Relaxed structures from a DFT study of C on La's site in La2O3 (P-3m1)

They can include metastable forms and reference structures, such as a clean host or a free molecule. Learned potentials proposed many of the starting structures, and made any amorphous part.

A periodic cell (CLa23O36, charge -1), relaxed in r2SCAN:
60
Lattice="7.8705 0 -6.1266 -3.9353 6.8161 -6.1266 3.9353 6.8161 6.1266" pbc="T T T"
O 2 5.863 -8.433
O 5.961 5.517 -8.12
La 3.886 4.577 -7.608
La 6.006 7.821 -7.626
O 4.018 9.032 -7.451
La 1.98 7.943 -7.367
O 2.017 3.417 -6.097
O 0.088 6.757 -6.109
O 7.873 6.814 -6.073
O 3.849 6.512 -6.03
O 5.805 3.42 -5.854
O 6.155 10.399 -5.928
C 6.686 2.441 -5.485
La 3.987 9.147 -4.694
La 6.054 12.494 -4.716
La 3.78 2.256 -4.553
La 7.895 9.1 -4.594
O 6.264 1.703 -4.506
La -1.934 5.639 -4.531
La 1.985 5.662 -4.508
La 5.907 5.686 -4.522
La -0.057 9.079 -4.537
O 2.027 7.989 -4.001
O 5.893 7.974 -3.967
O 4.014 11.375 -4.031
O 0.042 4.484 -3.858
O 7.854 4.622 -3.887
O 3.924 4.478 -3.836
O -1.818 7.793 -3.81
O 7.917 11.353 -3.834
O 4.039 2.099 -2.213
O -0.009 2.196 -2.207
O 9.854 5.606 -2.16
O 3.983 9.151 -2.179
O 2.073 12.479 -2.205
O 1.959 5.691 -2.081
O 5.937 5.718 -2.117
O 0.054 9.035 -2.114
O 7.942 9.064 -2.107
La 7.883 4.505 -1.566
La 9.872 7.818 -1.556
La 4.004 11.421 -1.569
La 3.969 4.478 -1.453
La 2.046 7.954 -1.498
La 5.909 7.968 -1.504
La 0.085 11.328 -1.506
La 1.919 1.118 -1.378
La 0.105 4.396 -1.393
O 2.231 3.395 -0.199
O 0.135 13.239 -0.087
O 5.766 3.468 0.047
O 4.006 6.897 -0.032
O 7.946 6.879 0.078
O 2.017 10.171 0.055
La 1.913 5.598 1.52
La 5.919 5.668 1.505
La 3.903 9.061 1.517
O 3.941 4.553 2.171
O 1.971 7.862 2.168
O 5.858 7.925 2.233

A periodic cell (CLa23O36, charge -1), relaxed in r2SCAN:
60
Lattice="7.8705 0 -6.1266 -3.9353 6.8161 -6.1266 3.9353 6.8161 6.1266" pbc="T T T"
O 1.924 5.762 -8.465
O 5.93 5.455 -7.791
La 3.786 4.6 -7.609
La 6.062 7.847 -7.587
La 2.009 7.988 -7.642
O 4.074 9.057 -7.477
O 3.662 6.605 -6.119
O -0.03 6.753 -6.15
O 6.242 10.325 -5.957
O 6.186 3.005 -5.566
La 3.936 9.062 -4.806
La 5.994 12.394 -4.755
La 3.633 2.168 -4.685
La 5.895 5.576 -4.628
La -1.975 5.662 -4.58
La 1.912 5.706 -4.613
La -0.095 9.074 -4.607
La 7.893 9.085 -4.583
C 6.376 2.598 -4.318
O 6.192 1.308 -4.183
O 3.88 4.429 -4.089
O 5.894 7.886 -4.095
O 3.97 11.309 -4.141
O 7.966 4.895 -4.03
O 1.966 7.997 -4.036
O -0.027 4.538 -3.814
O -1.831 7.742 -3.752
O 7.919 11.359 -3.814
O 3.926 2.075 -2.341
O 3.984 9.115 -2.296
O 2.049 12.449 -2.296
O 2.026 5.682 -2.197
O 5.879 5.67 -2.239
O 0.043 9.078 -2.192
O -0.034 2.249 -2.064
O 9.858 5.653 -2.106
O 7.892 9.077 -2.021
La 7.856 4.484 -1.762
La 3.956 4.384 -1.614
La 5.839 7.918 -1.594
La 2.017 7.959 -1.567
La 3.939 11.361 -1.623
La 9.868 7.863 -1.451
La 0.069 11.332 -1.545
La 1.923 1.067 -1.44
La 0.192 4.472 -1.383
O 2.234 3.411 -0.24
O 5.695 3.395 -0.085
O 0.204 6.956 -0.084
O 0.154 13.278 -0.111
O 3.963 6.93 -0.048
O 2.043 10.193 0.011
O 5.802 10.179 0.004
O 7.829 6.862 0.064
La 5.903 5.628 1.416
La 2.048 5.75 1.473
La 3.862 9.126 1.537
O 3.941 4.546 2.133
O 5.75 7.896 2.198
O 1.98 7.953 2.272

A periodic cell (CLa23O36, charge +1), relaxed in HSE06:
60
Lattice="7.8705 0 -6.1266 -3.9353 6.8161 -6.1266 3.9353 6.8161 6.1266" pbc="T T T"
O 5.063 8.456 -9.954
O 5.954 5.854 -8.496
O 1.892 5.833 -8.312
La 3.957 4.561 -7.652
La 5.88 7.877 -7.46
La 1.916 8.008 -7.458
O 3.935 9.085 -7.246
O 5.7 3.665 -6.311
O 7.745 13.324 -6.316
O 2.087 3.408 -6.155
O 4.071 6.494 -6.036
O 7.799 6.485 -6.046
O -0.248 7.049 -6.046
O 6.116 10.494 -6.038
La 3.954 2.318 -4.73
La -2.012 5.671 -4.73
La 3.938 9.087 -4.666
La 5.88 5.547 -4.645
La 2 5.636 -4.611
La 7.897 9.132 -4.612
La -0.1 9.177 -4.643
La 6.032 12.541 -4.643
O -0.036 4.542 -4.083
O 5.889 7.949 -4.062
O 1.976 7.968 -4.065
O 3.95 11.345 -4.062
O 3.913 4.503 -3.912
O 7.92 11.359 -3.912
O 6.752 1.596 -3.835
C 7.863 2.267 -3.845
O 7.837 3.564 -3.821
O 4.064 2.143 -2.366
O 9.662 5.634 -2.369
O 0.001 2.273 -2.253
O 1.91 5.714 -2.241
O 6.077 5.67 -2.187
O -0.095 8.942 -2.19
O 7.874 9.023 -2.241
O 3.937 9.088 -2.168
O 2.026 12.532 -2.239
La 1.995 1.204 -1.592
La -0.068 4.533 -1.589
La 1.959 7.934 -1.63
La 9.885 7.895 -1.589
La 5.93 7.953 -1.627
La 3.922 11.377 -1.629
La 3.944 4.522 -1.529
La -0.024 11.365 -1.529
La 7.947 4.559 -1.333
O 2.296 3.463 -0.183
O 3.88 6.715 -0.025
O 1.91 10.326 -0.029
O 5.56 3.455 0.089
O 8.193 6.916 0.081
La 2.002 5.646 1.397
La 3.939 9.089 1.43
La 5.856 5.677 1.516
O 1.993 7.922 2.045
O 5.921 7.986 2.045
O 3.916 4.586 2.215

A periodic cell (CLa23O36, net moment 1 μB), relaxed in HSE06:
60
Lattice="7.8705 0 -6.1266 -3.9353 6.8161 -6.1266 3.9353 6.8161 6.1266" pbc="T T T"
O 5.914 5.919 -8.518
O 1.919 5.7 -8.222
La 3.971 4.582 -7.664
La 1.815 7.98 -7.676
La 5.876 8.049 -7.627
O 3.841 9.059 -7.359
O 5.766 3.713 -6.402
O 6.145 10.247 -6.19
O 7.872 6.662 -6.089
O 4.114 6.523 -5.988
O -0.208 6.988 -5.994
La 5.928 5.581 -4.714
La -1.989 5.683 -4.736
La 3.985 8.996 -4.72
La 3.883 2.257 -4.571
La 2.011 5.617 -4.625
La 7.896 9.114 -4.618
La 0.078 9.157 -4.624
La 5.962 12.579 -4.59
O 4.021 11.273 -4.069
O 8.173 3.909 -4.044
O -0.027 4.56 -4.018
O 2.022 7.913 -4.032
O 5.933 7.923 -4.017
O -2.409 8.706 -4.016
O 3.965 4.51 -3.915
O 7.894 11.374 -3.946
O 5.658 1.079 -3.835
O 6.065 5.596 -2.283
O -0.018 2.305 -2.189
O 1.965 5.627 -2.17
O 9.776 5.711 -2.235
O 0.035 8.988 -2.25
O 3.955 9.019 -2.197
O 7.873 9.066 -2.194
O 2.075 12.466 -2.204
O 3.778 2.343 -2.065
La -0.117 4.583 -1.566
La 1.997 7.89 -1.564
La 5.962 7.908 -1.585
La 3.96 11.262 -1.587
La 1.867 1.073 -1.486
La 4.043 4.619 -1.549
La 9.859 7.988 -1.482
La 0.001 11.351 -1.533
La 7.959 4.532 -1.429
O 0.028 13.349 -0.194
O 3.937 6.772 -0.069
O 7.885 6.79 -0.047
O 5.879 10.205 0.01
O 1.973 10.261 0
O 5.623 3.558 0.082
O 1.665 3.323 0.304
La 2.045 5.733 1.53
La 5.962 5.663 1.511
La 3.948 9.116 1.496
C 1.31 3.129 1.627
O 3.994 4.634 2.192
O 5.869 7.938 2.174
O 1.999 7.971 2.164

A periodic cell (CLa23O36, charge -1), relaxed in HSE06:
60
Lattice="7.8705 0 -6.1266 -3.9353 6.8161 -6.1266 3.9353 6.8161 6.1266" pbc="T T T"
O 5.248 7.881 -10.073
O 1.95 5.646 -8.339
O 6.039 5.701 -8.349
La 2.002 7.932 -7.752
La 3.992 4.554 -7.648
La 5.879 7.899 -7.533
O 3.919 9.169 -7.434
O 5.714 3.514 -6.33
O 3.97 6.594 -6.166
O -0.073 6.651 -6.091
O 6.252 10.199 -6.12
O -3.599 7.049 -5.756
C -2.771 7.938 -5.217
La 3.872 9.06 -4.771
La -0.101 9.182 -4.783
La 1.976 5.655 -4.692
La 4.001 2.231 -4.628
La -1.814 5.411 -4.568
La 5.936 5.592 -4.582
La 7.845 9.05 -4.606
La 5.952 12.504 -4.589
O 5.825 7.918 -4.055
O 1.907 7.979 -4.143
O 3.974 11.325 -4.096
O 3.933 4.5 -3.985
O 7.94 11.353 -3.955
O 5.795 1.045 -3.914
O 0.097 4.403 -3.897
O 7.949 4.786 -3.798
O -0.133 8.985 -2.371
O 1.941 5.766 -2.31
O 3.856 9.059 -2.274
O 7.816 9.06 -2.2
O 1.973 12.451 -2.201
O 0.077 2.216 -2.113
O 3.962 2.256 -2.136
O 5.913 5.711 -2.148
O 10.016 5.785 -1.908
La 2.053 1.08 -1.58
La 3.908 4.596 -1.552
La 1.899 7.936 -1.65
La 5.849 7.975 -1.563
La 3.959 11.298 -1.579
La 7.94 4.689 -1.52
La 9.815 8.1 -1.466
La 0.022 11.201 -1.548
La 0.101 4.478 -1.421
O 2.19 3.908 -0.108
O 5.786 10.197 -0.09
O 0.02 6.886 -0.048
O 3.932 6.877 0
O 7.879 6.851 -0.05
O 1.975 10.217 -0.002
O 5.573 3.526 0.157
La 5.878 5.623 1.475
La 1.996 5.715 1.55
La 3.985 8.994 1.509
O 5.956 7.916 2.113
O 3.9 4.53 2.246
O 1.989 8.001 2.25

A periodic cell (CLa23O36, net moment 1 μB), relaxed in HSE06:
60
Lattice="7.8705 0 -6.1266 -3.9353 6.8161 -6.1266 3.9353 6.8161 6.1266" pbc="T T T"
O 5.087 8.484 -9.983
O 5.957 5.865 -8.508
O 1.989 5.726 -8.218
La 3.991 4.527 -7.643
La 1.851 7.962 -7.582
La 5.865 7.907 -7.482
O 3.875 9.055 -7.296
O 5.774 3.66 -6.338
O 7.746 13.335 -6.307
O 7.816 6.526 -6.058
O -0.238 7.045 -6.076
O 6.096 10.404 -6.081
O 4.127 6.502 -6.011
La -2.019 5.663 -4.73
La 3.932 9.052 -4.697
La -0.06 9.217 -4.679
La 3.995 2.233 -4.631
La 2.009 5.631 -4.642
La 5.888 5.553 -4.647
La 7.889 9.115 -4.607
La 5.993 12.572 -4.594
O -0.036 4.544 -4.097
O 1.963 7.96 -4.087
O 3.994 11.31 -4.057
O 5.893 7.942 -4.047
O 6.777 1.651 -3.865
C 7.896 2.309 -3.872
O 3.917 4.495 -3.943
O 7.915 11.358 -3.923
O 7.882 3.604 -3.846
O 9.661 5.619 -2.344
O 1.918 5.723 -2.275
O 0.005 2.275 -2.239
O 3.98 2.302 -2.242
O 6.071 5.662 -2.213
O -0.096 8.954 -2.238
O 7.882 9.024 -2.233
O 3.913 9.072 -2.2
O 2.005 12.5 -2.198
La 1.982 1.181 -1.581
La -0.053 4.536 -1.583
La 1.949 7.939 -1.636
La 9.879 7.891 -1.571
La 5.924 7.96 -1.6
La 3.948 11.351 -1.626
La 3.946 4.577 -1.528
La -0.05 11.361 -1.514
La 7.92 4.557 -1.315
O 2.26 3.595 -0.12
O 5.937 10.162 -0.063
O 3.9 6.775 -0.039
O 8.107 6.862 0.002
O 1.897 10.27 -0.024
O 5.601 3.541 0.136
La 1.994 5.627 1.421
La 3.934 9.075 1.427
La 5.912 5.684 1.555
O 1.991 7.916 2.084
O 5.917 8.003 2.099
O 3.926 4.611 2.234

A periodic cell (CLa23O36, charge +1), relaxed in DD-RSH-CAM:
60
Lattice="7.8705 0 -6.1266 -3.9353 6.8161 -6.1266 3.9353 6.8161 6.1266" pbc="T T T"
O 5.053 8.464 -9.915
O 5.951 5.852 -8.505
O 1.882 5.844 -8.314
La 3.949 4.574 -7.657
La 5.873 7.868 -7.474
La 1.91 8.019 -7.472
O 3.935 9.086 -7.218
O 5.677 3.679 -6.308
O 7.746 13.3 -6.311
O 2.097 3.402 -6.154
O 4.078 6.486 -6.035
O 7.79 6.463 -6.046
O -0.264 7.066 -6.044
O 6.118 10.506 -6.037
La 3.944 2.317 -4.738
La 5.876 5.549 -4.656
La -2.007 5.659 -4.739
La 3.939 9.088 -4.665
La -0.096 9.182 -4.657
La 6.032 12.537 -4.656
La 2.007 5.628 -4.606
La 7.899 9.144 -4.605
O -0.03 4.538 -4.086
O 1.978 7.962 -4.071
O 5.893 7.953 -4.067
O 3.942 11.348 -4.068
O 3.911 4.5 -3.905
O 7.921 11.359 -3.907
O 6.767 1.604 -3.794
C 7.866 2.268 -3.806
O 7.839 3.549 -3.784
O 4.061 2.146 -2.377
O 9.666 5.633 -2.38
O 0.003 2.272 -2.258
O 1.914 5.705 -2.242
O 6.09 5.673 -2.186
O -0.098 8.93 -2.19
O 7.88 9.029 -2.241
O 3.937 9.088 -2.162
O 2.018 12.534 -2.241
La 2 1.206 -1.597
La -0.075 4.535 -1.598
La 1.959 7.925 -1.644
La 9.888 7.889 -1.598
La 5.935 7.957 -1.641
La 3.917 11.382 -1.643
La 3.957 4.52 -1.53
La -0.03 11.355 -1.53
La 7.959 4.559 -1.347
O 2.317 3.474 -0.18
O 3.871 6.709 -0.026
O 1.909 10.336 -0.029
O 5.551 3.453 0.089
O 8.218 6.921 0.08
La 2.008 5.655 1.385
La 3.938 9.087 1.434
La 5.843 5.675 1.521
O 1.991 7.927 2.042
O 5.917 7.983 2.043
O 3.914 4.589 2.222

A periodic cell (CLa23O36, net moment 1 μB), relaxed in DD-RSH-CAM:
60
Lattice="7.8705 0 -6.1266 -3.9353 6.8161 -6.1266 3.9353 6.8161 6.1266" pbc="T T T"
O 5.916 5.923 -8.533
O 1.911 5.707 -8.215
La 3.968 4.593 -7.673
La 1.81 7.982 -7.689
La 5.865 8.053 -7.643
O 3.83 9.058 -7.35
O 5.764 3.731 -6.41
O 6.152 10.238 -6.198
O 7.872 6.655 -6.09
O 4.117 6.514 -5.983
O -0.22 7.006 -5.989
La 5.917 5.585 -4.722
La -1.986 5.663 -4.747
La 3.991 8.993 -4.731
La 3.882 2.256 -4.563
La 2.016 5.611 -4.612
La 7.89 9.117 -4.611
La 0.083 9.16 -4.62
La 5.963 12.576 -4.583
O 4.028 11.267 -4.068
O 8.188 3.919 -4.037
O -0.024 4.557 -4.013
O 2.028 7.909 -4.044
O 5.933 7.925 -4.014
O -2.405 8.731 -4.005
O 3.957 4.501 -3.914
O 7.889 11.37 -3.945
O 5.675 1.087 -3.841
O 6.065 5.599 -2.286
O 0.034 8.97 -2.252
O -0.024 2.302 -2.182
O 1.965 5.624 -2.173
O 9.773 5.716 -2.237
O 3.955 9.013 -2.203
O 7.873 9.067 -2.19
O 2.084 12.465 -2.196
O 3.776 2.338 -2.066
La -0.123 4.587 -1.567
La 4.047 4.612 -1.555
La 2.001 7.884 -1.584
La 5.963 7.91 -1.589
La 3.963 11.25 -1.594
La 1.862 1.067 -1.486
La 9.852 7.983 -1.494
La 0 11.343 -1.54
La 7.958 4.529 -1.442
O 0.032 13.332 -0.192
O 3.932 6.765 -0.071
O 7.878 6.775 -0.058
O 5.87 10.201 0.016
O 1.978 10.262 0.009
O 5.605 3.57 0.086
O 1.676 3.338 0.325
La 2.058 5.743 1.532
La 5.963 5.66 1.523
La 3.949 9.114 1.505
C 1.326 3.148 1.644
O 3.996 4.641 2.2
O 5.872 7.943 2.178
O 1.995 7.979 2.173

A periodic cell (CLa23O36, charge -1), relaxed in DD-RSH-CAM:
60
Lattice="7.8705 0 -6.1266 -3.9353 6.8161 -6.1266 3.9353 6.8161 6.1266" pbc="T T T"
O 5.27 7.866 -10.079
O 1.948 5.649 -8.335
O 6.042 5.7 -8.349
La 2.002 7.937 -7.751
La 3.994 4.559 -7.648
La 5.878 7.906 -7.537
O 3.916 9.173 -7.413
O 5.698 3.506 -6.336
O 3.972 6.584 -6.165
O -0.068 6.638 -6.093
O 6.272 10.188 -6.119
O -3.568 7.046 -5.746
C -2.756 7.933 -5.209
La 3.876 9.053 -4.775
La -0.09 9.199 -4.786
La 1.977 5.652 -4.683
La 4.008 2.228 -4.62
La -1.811 5.396 -4.565
La 5.924 5.591 -4.578
La 7.842 9.051 -4.605
La 5.946 12.498 -4.574
O 1.908 7.979 -4.154
O 5.821 7.914 -4.051
O 3.975 11.32 -4.104
O 3.929 4.492 -3.982
O 5.791 1.036 -3.905
O 0.103 4.4 -3.889
O 7.935 11.354 -3.948
O 7.946 4.805 -3.799
O -0.129 8.98 -2.383
O 1.942 5.765 -2.314
O 3.853 9.062 -2.277
O 7.808 9.061 -2.204
O 1.97 12.45 -2.204
O 0.08 2.213 -2.109
O 3.957 2.255 -2.124
O 5.908 5.715 -2.147
O 10.018 5.785 -1.897
La 1.899 7.932 -1.667
La 2.057 1.07 -1.587
La 3.91 4.594 -1.554
La 5.84 7.977 -1.564
La 0.017 11.186 -1.553
La 3.957 11.299 -1.589
La 7.937 4.693 -1.532
La 9.804 8.104 -1.483
La 0.103 4.481 -1.43
O 2.186 3.935 -0.106
O 7.876 6.845 -0.057
O 0.01 6.907 -0.06
O 5.772 10.198 -0.09
O 3.937 6.886 0
O 1.972 10.222 -0.005
O 5.561 3.541 0.17
La 5.877 5.627 1.484
La 3.988 8.993 1.513
La 1.995 5.716 1.551
O 5.962 7.922 2.114
O 1.991 8.003 2.247
O 3.896 4.539 2.251

A periodic cell (CLa23O36, net moment 1 μB), relaxed in DD-RSH-CAM:
60
Lattice="7.8705 0 -6.1266 -3.9353 6.8161 -6.1266 3.9353 6.8161 6.1266" pbc="T T T"
O 5.073 8.505 -9.942
O 5.953 5.86 -8.521
O 1.979 5.726 -8.2
La 3.986 4.534 -7.646
La 1.845 7.968 -7.599
La 5.847 7.899 -7.501
O 3.872 9.057 -7.265
O 5.76 3.682 -6.336
O 7.725 13.298 -6.299
O 7.805 6.504 -6.061
O -0.26 7.07 -6.072
O 6.101 10.412 -6.079
O 4.143 6.486 -6.01
La -2.017 5.648 -4.744
La 5.886 5.552 -4.657
La 3.936 9.049 -4.708
La -0.048 9.22 -4.69
La 3.97 2.233 -4.637
La 2.016 5.613 -4.632
La 7.892 9.128 -4.605
La 5.992 12.554 -4.604
O -0.035 4.544 -4.095
O 1.975 7.944 -4.093
O 5.901 7.952 -4.052
O 3.982 11.298 -4.053
O 3.913 4.49 -3.938
O 7.92 11.352 -3.911
O 6.791 1.674 -3.829
C 7.897 2.322 -3.832
O 7.884 3.6 -3.805
O 9.664 5.62 -2.364
O 1.922 5.718 -2.273
O 0.011 2.277 -2.239
O 3.975 2.314 -2.249
O 6.079 5.669 -2.21
O -0.103 8.936 -2.239
O 7.892 9.028 -2.235
O 3.913 9.07 -2.195
O 2 12.495 -2.196
La 1.947 7.937 -1.657
La 1.998 1.172 -1.594
La -0.061 4.542 -1.588
La 9.885 7.876 -1.592
La 5.931 7.966 -1.615
La 3.943 11.348 -1.638
La 3.959 4.582 -1.529
La -0.059 11.344 -1.522
La 7.932 4.561 -1.326
O 2.293 3.612 -0.104
O 5.938 10.148 -0.067
O 3.885 6.779 -0.034
O 8.131 6.854 -0.017
O 1.896 10.293 -0.011
O 5.588 3.552 0.141
La 2.01 5.642 1.402
La 3.94 9.082 1.429
La 5.906 5.679 1.56
O 1.991 7.93 2.076
O 5.909 7.998 2.094
O 3.929 4.611 2.238
